Relaxed structures: VFeN2

In VFeN2, one V atom in 8 was replaced by Cr, Mn or W. All runs used one cell of 32 atoms, in which the atoms and the lattice relaxed.

Cr substituting for V in VFeN2 (P-4m2), 1 in 8, spin-polarized, relaxed in PBEsol (VASP):
{"group": "I-42m", "cell": {"a": 8.632, "c": 8.441}, "sites": [["Cr", "2a", 0, 0, 0], ["Fe", "16j", 0.0001, 0.248, 0.2479], ["N", "8i", 0.1233, 0.1233, 0.1263], ["N", "8i", 0.1258, 0.1258, 0.628], ["N", "16j", 0.1231, 0.3741, 0.37], ["V", "2b", 0, 0, 0.5], ["V", "4c", 0, 0.5, 0], ["V", "8i", 0.2497, 0.2497, 0.9984]]}

Mn substituting for V in VFeN2 (P-4m2), 1 in 8, spin-polarized, relaxed in PBEsol (VASP):
{"group": "I-42m", "cell": {"a": 8.606, "c": 8.456}, "sites": [["Fe", "16j", 0.0011, 0.2467, 0.2468], ["Mn", "2a", 0, 0, 0], ["N", "8i", 0.1214, 0.1214, 0.1242], ["N", "8i", 0.1264, 0.1264, 0.6274], ["N", "16j", 0.1225, 0.3739, 0.3695], ["V", "2b", 0, 0, 0.5], ["V", "4c", 0, 0.5, 0], ["V", "8i", 0.2494, 0.2494, 0.998]]}

W substituting for V in VFeN2 (P-4m2), 1 in 8, spin-polarized, relaxed in PBEsol (VASP):
{"group": "I-42m", "cell": {"a": 8.689, "c": 8.463}, "sites": [["Fe", "16j", 0.0044, 0.2517, 0.7479], ["N", "8i", 0.1258, 0.1258, 0.6259], ["N", "8i", 0.1277, 0.1277, 0.1367], ["N", "16j", 0.1242, 0.3746, 0.3721], ["V", "2b", 0, 0, 0.5], ["V", "4c", 0, 0.5, 0], ["V", "8i", 0.2488, 0.2488, 0.9985], ["W", "2a", 0, 0, 0]]}
